Crystal record: NiVO3 (Cmcm)

NiVO3 was modelled from MgVO3 (Cmc21) by replacing Mg by Ni.

The geometry is from r2SCAN (VASP, 520 eV cutoff) under symmetry constraints. Values from the machine-learned potential MACE-MPA-0 follow a separate relaxation.

Computing times, on virtual CPUs of a shared AMD EPYC server
Method | k-points | One run
r2SCAN (VASP) | 6×6×6 | 4.6 min on 16 CPUs
MACE-MPA-0 | n/a | under 1 s on 1 CPU
One run is the wall time to compute the 10-atom cell from scratch, at fixed geometry with those k-points, plus any analysis of its bands, orbitals and charges, which differs between methods.

The spins were started parallel, and another order may lie lower.

The crystal is orthorhombic (Cmcm). Its primitive cell in extended XYZ format, in Å:
10
Lattice="2.6645 -4.8426 0 2.6645 4.8426 0 0 0 5.2681" pbc="T T T"
O 1.252 0 1.384
O 4.077 0 4.018
O 4.077 0 1.384
O 1.252 0 4.018
O 2.664 -2.468 0.067
O 2.664 2.468 2.701
Ni 2.664 -0.571 0.067
Ni 2.664 0.571 2.701
V 2.664 -4.117 0.067
V 2.664 4.117 2.701

Property | Method and value
Band gap (eV) | r2SCAN gives 0.54
Formation energy (eV/atom) | r2SCAN gives −2.021
Spin moment per atom (μB) | r2SCAN gives 0.60
Volume per atom (Å³) | r2SCAN gives 13.59, MACE-MPA-0 gives 14.28

In r2SCAN the valence edge is mainly V d; the conduction edge is mainly Ni d. Local-orbital vdW-DF in the program SIESTA disagrees on the band gap, giving 0.00 eV.

At 0 K, MACE-MPA-0 finds almost no stiffness against one strain.